Relaxed structures: CaF2

In CaF2, a fraction x of the Ca atoms was replaced by Mg. Every composition used one cell of 12 atoms with 4 of these sites, and the atoms and the lattice relaxed.

MgF2 (Fm-3m), relaxed in PBE (ABINIT):
{"group": "Fm-3m", "cell": {"a": 5.004}, "sites": [["F", "8c", 0.25, 0.25, 0.25], ["Mg", "4a", 0, 0, 0]]}
